Relaxed structures: CdZnSeTe

In CdZnSeTe, one Zn atom in 6 (next to 1 Se and 3 Te) was replaced by Cu or Ga. All runs used one cell of 24 atoms, in which the atoms and the lattice relaxed.

CdZnSeTe (P1), relaxed in r2SCAN:
24
Lattice="-0.0005 -8.6358 -0.0002 2.4964 4.3179 -7.0688 8.791 2.1596 7.0882" pbc="T T T"
Te 3.812 -2.159 -2.535
Te 3.812 2.159 -2.535
Zn 8.205 0.001 -2.379
Zn 8.206 4.319 -2.379
Zn 4.371 -4.318 -1.116
Zn 4.371 0 -1.116
Se 6.707 -4.317 -0.275
Se 6.707 0.001 -0.275
Cd 11.205 -2.159 0.112
Cd 11.205 2.159 0.112
Te 2.609 -4.318 0.819
Te 2.61 0 0.819
Zn 7.054 -2.158 1.139
Zn 7.054 2.16 1.139
Se 9.383 -2.159 2.006
Se 9.383 2.159 2.006
Cd 3.158 -6.477 2.456
Cd 3.158 -2.159 2.457
Se 5.634 -6.476 3.295
Se 5.634 -2.158 3.296
Cd 9.981 0 3.441
Cd 9.981 4.318 3.441
Te 8.165 -4.318 5.549
Te 8.165 0 5.549

CdZnSeTe (P1), relaxed in PBEsol:
24
Lattice="-0.0005 -8.569 -0.0003 2.4755 4.2844 -7.0113 8.7088 2.1431 7.0275" pbc="T T T"
Te 3.774 -2.142 -2.516
Te 3.774 2.143 -2.516
Zn 8.123 0.001 -2.363
Zn 8.124 4.286 -2.363
Zn 4.328 -4.284 -1.109
Zn 4.328 0 -1.109
Se 6.648 -4.284 -0.274
Se 6.648 0.001 -0.274
Cd 11.103 -2.142 0.107
Cd 11.103 2.142 0.108
Te 2.584 -4.284 0.815
Te 2.584 0 0.815
Zn 6.986 -2.141 1.122
Zn 6.986 2.143 1.123
Se 9.302 -2.142 1.99
Se 9.302 2.142 1.99
Cd 3.128 -6.427 2.437
Cd 3.128 -2.142 2.438
Se 5.588 -6.426 3.268
Se 5.588 -2.141 3.268
Cd 9.891 0 3.41
Cd 9.892 4.285 3.411
Te 8.091 -4.284 5.501
Te 8.092 0 5.501

Cu substituting for Zn (next to 1 Se and 3 Te) in CdZnSeTe (P1), 1 in 6, relaxed in r2SCAN:
24
Lattice="0.0077 -8.5379 -0.0108 2.4736 4.2579 -7.0001 8.8606 2.1355 7.076" pbc="T T T"
Te 3.814 -2.187 -2.472
Te 3.805 2.177 -2.468
Zn 8.222 -0.007 -2.323
Zn 8.208 4.257 -2.285
Cu 4.444 -4.274 -1.102
Zn 4.402 -0.004 -1.107
Se 6.717 -4.273 -0.253
Se 6.725 -0.005 -0.245
Cd 11.249 -2.149 0.164
Cd 11.285 2.128 0.191
Te 2.664 -4.272 0.733
Te 2.609 0 0.817
Zn 7.099 -2.171 1.139
Zn 7.093 2.163 1.14
Se 9.424 -2.139 2.039
Se 9.422 2.126 2.032
Cd 3.195 -6.383 2.462
Cd 3.182 -2.164 2.466
Se 5.669 -6.403 3.284
Se 5.657 -2.132 3.286
Cd 10.076 0 3.467
Cd 10.063 4.253 3.475
Te 8.212 -4.259 5.534
Te 8.214 -0.007 5.53

Cu substituting for Zn (next to 1 Se and 3 Te) in CdZnSeTe (P1), 1 in 6, relaxed in PBEsol:
24
Lattice="0.0087 -8.4573 -0.0126 2.4508 4.2159 -6.9431 8.7789 2.1157 7.0191" pbc="T T T"
Te 3.78 -2.177 -2.447
Te 3.768 2.167 -2.442
Zn 8.137 -0.008 -2.306
Zn 8.123 4.215 -2.27
Cu 4.417 -4.236 -1.094
Zn 4.357 -0.005 -1.104
Se 6.651 -4.234 -0.253
Se 6.663 -0.006 -0.242
Cd 11.146 -2.131 0.162
Cd 11.188 2.107 0.192
Te 2.645 -4.231 0.716
Te 2.579 0 0.81
Zn 7.03 -2.149 1.127
Zn 7.025 2.138 1.129
Se 9.341 -2.119 2.026
Se 9.341 2.105 2.02
Cd 3.162 -6.317 2.442
Cd 3.145 -2.149 2.447
Se 5.621 -6.343 3.255
Se 5.606 -2.111 3.257
Cd 9.995 -0.001 3.443
Cd 9.979 4.212 3.451
Te 8.137 -4.216 5.486
Te 8.139 -0.008 5.481

Ga substituting for Zn (next to 1 Se and 3 Te) in CdZnSeTe (P1), 1 in 6, relaxed in r2SCAN:
24
Lattice="-0.0019 -8.6873 0.0001 2.4837 4.3442 -7.0865 8.8733 2.1736 7.1513" pbc="T T T"
Te 3.807 2.124 -2.555
Te 3.805 -2.125 -2.549
Zn 8.257 4.345 -2.359
Zn 8.237 -0.002 -2.342
Ga 4.411 -4.343 -1.117
Zn 4.427 -0.001 -1.063
Se 6.784 -4.343 -0.21
Se 6.75 -0.003 -0.234
Cd 11.267 -2.169 0.141
Cd 11.243 2.173 0.132
Te 2.621 0.003 0.838
Te 2.604 -4.341 0.861
Zn 7.107 -2.15 1.199
Zn 7.086 2.148 1.189
Se 9.425 2.177 2.029
Se 9.457 -2.166 2.05
Cd 3.219 -6.534 2.48
Cd 3.23 -2.148 2.478
Se 5.674 -6.515 3.354
Se 5.686 -2.171 3.354
Cd 10.033 0.02 3.45
Cd 10.025 4.335 3.454
Te 8.236 -4.346 5.597
Te 8.247 0.006 5.596

Ga substituting for Zn (next to 1 Se and 3 Te) in CdZnSeTe (P1), 1 in 6, relaxed in PBEsol:
24
Lattice="-0.0039 -8.6166 0.0003 2.4652 4.3096 -7.0298 8.7931 2.1578 7.09" pbc="T T T"
Te 3.769 -2.099 -2.535
Te 3.776 2.106 -2.537
Zn 8.159 0 -2.327
Zn 8.173 4.312 -2.343
Ga 4.357 -4.303 -1.109
Zn 4.393 0 -1.054
Se 6.718 -4.306 -0.212
Se 6.7 -0.001 -0.231
Cd 11.166 -2.151 0.136
Cd 11.145 2.157 0.123
Te 2.594 0.003 0.828
Te 2.57 -4.305 0.865
Zn 7.039 -2.134 1.179
Zn 7.023 2.134 1.173
Se 9.376 -2.149 2.032
Se 9.351 2.162 2.014
Cd 3.193 -6.485 2.459
Cd 3.204 -2.125 2.458
Se 5.629 -6.46 3.327
Se 5.641 -2.153 3.327
Cd 9.943 0.018 3.421
Cd 9.944 4.303 3.427
Te 8.164 -4.311 5.546
Te 8.17 0.008 5.546
